Relaxed structures: GaAlAs2

One point defect at a time was put into GaAlAs2: Al vacancy (site 2 of 3); As-on-Ga antisite (site 1 of 3); As vacancy (site 2 of 6). The perfect cell has 48 atoms. Its lattice was held, and the atoms relaxed.

GaAlAs2 (P3m1), relaxed in PBEsol (GPAW):
{"group": "P3m1", "cell": {"a": 4.011, "c": 19.8}, "sites": [["Al", "1b", "1/3", "2/3", 0.3335], ["Al", "1b", "1/3", "2/3", 0.6664], ["Al", "1c", "2/3", "1/3", 0.4998], ["As", "1b", "1/3", "2/3", 0.2088], ["As", "1b", "1/3", "2/3", 0.5416], ["As", "1b", "1/3", "2/3", 0.8748], ["As", "1c", "2/3", "1/3", 0.0416], ["As", "1c", "2/3", "1/3", 0.3751], ["As", "1c", "2/3", "1/3", 0.7078], ["Ga", "1b", "1/3", "2/3", 0.9996], ["Ga", "1c", "2/3", "1/3", 0.1664], ["Ga", "1c", "2/3", "1/3", 0.8327]]}

A neutral Al vacancy (site 2 of 3) in GaAlAs2 (P3m1), 48-atom cell, spin-polarized, relaxed in PBEsol (GPAW):
{"group": "P3m1", "cell": {"a": 8.021, "c": 19.8}, "sites": [["Al", "1b", "1/3", "2/3", 0.3354], ["Al", "1b", "1/3", "2/3", 0.6639], ["Al", "3d", 0.3239, 0.162, 0.6626], ["Al", "3d", 0.3329, 0.1664, 0.3381], ["Al", "3d", 0.5018, 0.0037, 0.4993], ["As", "1a", 0, 0, 0.2934], ["As", "1a", 0, 0, 0.6129], ["As", "1a", 0, 0, 0.9585], ["As", "1b", "1/3", "2/3", 0.1256], ["As", "1b", "1/3", "2/3", 0.4596], ["As", "1b", "1/3", "2/3", 0.7897], ["As", "3d", 0.313, 0.1565, 0.4623], ["As", "3d", 0.3313, 0.1657, 0.7892], ["As", "3d", 0.3336, 0.1668, 0.1258], ["As", "3d", 0.5002, 0.0004, 0.9574], ["As", "3d", 0.5004, 0.0008, 0.2941], ["As", "3d", 0.5007, 0.0014, 0.6245], ["Ga", "1a", 0, 0, 0.1691], ["Ga", "1a", 0, 0, 0.8334], ["Ga", "1b", "1/3", "2/3", 0.0003], ["Ga", "3d", 0.0001, 0.5, 0.1693], ["Ga", "3d", 0.3338, 0.1669, 0.0009], ["Ga", "3d", 0.5003, 0.0005, 0.8318]]}

A neutral As-on-Ga antisite (site 1 of 3) in GaAlAs2 (P3m1), 48-atom cell, spin-polarized, relaxed in PBEsol (GPAW):
{"group": "P3m1", "cell": {"a": 8.021, "c": 19.8}, "sites": [["Al", "1a", 0, 0, 0.3335], ["Al", "1a", 0, 0, 0.6676], ["Al", "1c", "2/3", "1/3", 0.4997], ["Al", "3d", 0.0004, 0.5002, 0.3343], ["Al", "3d", 0.1663, 0.3327, 0.5003], ["Al", "3d", 0.5003, 0.0006, 0.6656], ["As", "1a", 0, 0, 0.1282], ["As", "1a", 0, 0, 0.4581], ["As", "1a", 0, 0, 0.7927], ["As", "1a", 0, 0, 0.9977], ["As", "1c", "2/3", "1/3", 0.2932], ["As", "1c", "2/3", "1/3", 0.6241], ["As", "1c", "2/3", "1/3", 0.9577], ["As", "3d", 0.0004, 0.5002, 0.4587], ["As", "3d", 0.1662, 0.3325, 0.6249], ["As", "3d", 0.1669, 0.3338, 0.2928], ["As", "3d", 0.1747, 0.3494, 0.9565], ["As", "3d", 0.5003, 0.0007, 0.1262], ["As", "3d", 0.5007, 0.0013, 0.7901], ["Ga", "1c", "2/3", "1/3", 0.1686], ["Ga", "1c", "2/3", "1/3", 0.8327], ["Ga", "3d", 0.1674, 0.3348, 0.168], ["Ga", "3d", 0.1683, 0.3366, 0.832], ["Ga", "3d", 0.5017, 0.0033, 0.002]]}

A neutral As vacancy (site 2 of 6) in GaAlAs2 (P3m1), 48-atom cell, spin-polarized, relaxed in PBEsol (GPAW):
{"group": "P3m1", "cell": {"a": 8.021, "c": 19.8}, "sites": [["Al", "1a", 0, 0, 0.4994], ["Al", "1b", "1/3", "2/3", 0.3329], ["Al", "1b", "1/3", "2/3", 0.6656], ["Al", "3d", 0.3256, 0.1628, 0.3267], ["Al", "3d", 0.3349, 0.1674, 0.6658], ["Al", "3d", 0.5009, 0.0019, 0.4964], ["As", "1a", 0, 0, 0.6243], ["As", "1a", 0, 0, 0.958], ["As", "1b", "1/3", "2/3", 0.1248], ["As", "1b", "1/3", "2/3", 0.4572], ["As", "1b", "1/3", "2/3", 0.7922], ["As", "3d", 0.0029, 0.5014, 0.2897], ["As", "3d", 0.3172, 0.1586, 0.1312], ["As", "3d", 0.3294, 0.1647, 0.453], ["As", "3d", 0.3346, 0.1673, 0.7912], ["As", "3d", 0.5001, 0.0002, 0.6223], ["As", "3d", 0.5014, 0.0027, 0.9614], ["Ga", "1a", 0, 0, 0.1992], ["Ga", "1a", 0, 0, 0.833], ["Ga", "1b", "1/3", "2/3", 0.0007], ["Ga", "3d", 0.3276, 0.1638, 0.0047], ["Ga", "3d", 0.5005, 0.001, 0.8356], ["Ga", "3d", 0.5013, 0.0025, 0.1648]]}
